Relaxed structures: Nb2NiAl3

Films of Nb2NiAl3 with (10-10) faces were cut to different thicknesses. Each has the bulk's composition, and bare surfaces. Indices refer to the conventional cell of the ordered crystal (P63/mmc). The in-plane lattice was held at the bulk's, and all atoms relaxed.

The (10-10) surface of Nb2NiAl3 (P63/mmc), 4.4 Å film, relaxed in r2SCAN:
12
Lattice="5.126 0 0 0 7.7939 0 0 0 15.9757" pbc="T T F"
Al 2.563 1.948 6.5
Nb 0 0.523 6.806
Nb 0 3.374 6.806
Al 1.27 5.845 7.119
Al 3.856 5.845 7.119
Ni 2.563 0 7.988
Ni 2.563 3.897 7.988
Al 1.27 1.948 8.857
Al 3.856 1.948 8.857
Nb 0 4.42 9.169
Nb 0 7.271 9.169
Al 2.563 5.845 9.476

The (10-10) surface of Nb2NiAl3 (P63/mmc), 4.4 Å film, relaxed in PBEsol:
12
Lattice="5.1149 0 0 0 7.73 0 0 0 15.9757" pbc="T T F"
Al 2.557 1.932 6.51
Nb 0 0.544 6.84
Nb 0 3.321 6.84
Al 1.268 5.797 7.064
Al 3.847 5.797 7.064
Ni 2.557 0 7.988
Ni 2.557 3.865 7.988
Al 1.268 1.932 8.911
Al 3.847 1.932 8.911
Nb 0 4.409 9.135
Nb 0 7.186 9.135
Al 2.557 5.797 9.466

The (10-10) surface of Nb2NiAl3 (P63/mmc), 8.9 Å film, relaxed in r2SCAN:
24
Lattice="5.126 0 0 0 7.7939 0 0 0 20.4053" pbc="T T F"
Al 2.563 1.948 6.415
Nb 0 0.58 6.775
Nb 0 3.317 6.775
Al 1.235 5.845 7.169
Al 3.891 5.845 7.169
Ni 2.563 3.916 7.88
Ni 2.563 7.775 7.88
Al 1.3 1.948 8.78
Al 3.826 1.948 8.78
Nb 0 4.415 9.431
Al 2.563 5.845 9.402
Nb 0 7.276 9.431
Nb 2.563 0.518 10.975
Al 0 1.948 11.003
Nb 2.563 3.379 10.975
Al 1.263 5.845 11.625
Al 3.863 5.845 11.625
Ni 0 0.019 12.525
Ni 0 3.878 12.525
Al 1.328 1.948 13.236
Al 3.798 1.948 13.236
Nb 2.563 4.477 13.63
Nb 2.563 7.214 13.63
Al 0 5.845 13.991

The (10-10) surface of Nb2NiAl3 (P63/mmc), 8.9 Å film, relaxed in PBEsol:
24
Lattice="5.1149 0 0 0 7.73 0 0 0 20.4053" pbc="T T F"
Al 2.557 1.932 6.403
Nb 0 0.594 6.805
Nb 0 3.271 6.805
Al 1.233 5.797 7.148
Al 3.882 5.797 7.148
Ni 2.557 3.882 7.891
Ni 2.557 7.713 7.891
Al 1.299 1.932 8.795
Al 3.816 1.932 8.795
Nb 0 4.385 9.429
Al 2.557 5.797 9.396
Nb 0 7.21 9.429
Nb 2.557 0.52 10.977
Al 0 1.932 11.009
Nb 2.557 3.345 10.977
Al 1.259 5.797 11.61
Al 3.856 5.797 11.61
Ni 0 0.017 12.514
Ni 0 3.848 12.514
Al 1.324 1.932 13.258
Al 3.791 1.932 13.258
Nb 2.557 4.459 13.6
Nb 2.557 7.136 13.6
Al 0 5.797 14.002

The (10-10) surface of Nb2NiAl3 (P63/mmc), 13.3 Å film, relaxed in r2SCAN:
36
Lattice="5.126 0 0 0 7.7939 0 0 0 24.8349" pbc="T T F"
Al 2.563 1.948 6.398
Nb 0 0.583 6.763
Nb 0 3.314 6.763
Al 1.234 5.845 7.17
Al 3.892 5.845 7.17
Ni 2.563 3.918 7.881
Ni 2.563 7.773 7.881
Al 1.3 1.948 8.761
Al 3.826 1.948 8.761
Nb 0 4.411 9.447
Al 2.563 5.845 9.414
Nb 0 7.28 9.447
Nb 2.563 0.547 10.96
Al 0 1.948 10.956
Nb 2.563 3.35 10.96
Al 1.289 5.845 11.652
Al 3.837 5.845 11.652
Ni 0 0 12.417
Ni 0 3.897 12.417
Al 1.289 1.948 13.183
Al 3.837 1.948 13.183
Nb 2.563 4.444 13.875
Al 0 5.845 13.879
Nb 2.563 7.247 13.875
Nb 0 0.514 15.388
Al 2.563 1.948 15.421
Nb 0 3.383 15.388
Al 1.3 5.845 16.074
Al 3.826 5.845 16.074
Ni 2.563 0.021 16.954
Ni 2.563 3.876 16.954
Al 1.234 1.948 17.665
Al 3.892 1.948 17.665
Nb 0 4.48 18.072
Nb 0 7.211 18.072
Al 2.563 5.845 18.437

The (10-10) surface of Nb2NiAl3 (P63/mmc), 13.3 Å film, relaxed in PBEsol:
36
Lattice="5.1149 0 0 0 7.73 0 0 0 24.8349" pbc="T T F"
Al 2.557 1.932 6.394
Nb 0 0.593 6.795
Nb 0 3.272 6.795
Al 1.231 5.797 7.159
Al 3.884 5.797 7.159
Ni 2.557 3.884 7.902
Ni 2.557 7.711 7.902
Al 1.298 1.932 8.777
Al 3.817 1.932 8.777
Al 2.557 5.797 9.417
Nb 0 4.381 9.453
Nb 0 7.214 9.453
Nb 2.557 0.546 10.965
Al 0 1.932 10.959
Nb 2.557 3.319 10.965
Al 1.289 5.797 11.649
Al 3.826 5.797 11.649
Ni 0 0 12.417
Ni 0 3.865 12.417
Al 1.289 1.932 13.186
Al 3.826 1.932 13.186
Nb 2.557 4.411 13.87
Al 0 5.797 13.876
Nb 2.557 7.184 13.87
Nb 0 0.516 15.382
Al 2.557 1.932 15.418
Nb 0 3.349 15.382
Al 1.298 5.797 16.058
Al 3.817 5.797 16.058
Ni 2.557 0.019 16.933
Ni 2.557 3.846 16.933
Al 1.231 1.932 17.676
Al 3.884 1.932 17.676
Nb 0 4.458 18.04
Nb 0 7.137 18.04
Al 2.557 5.797 18.441
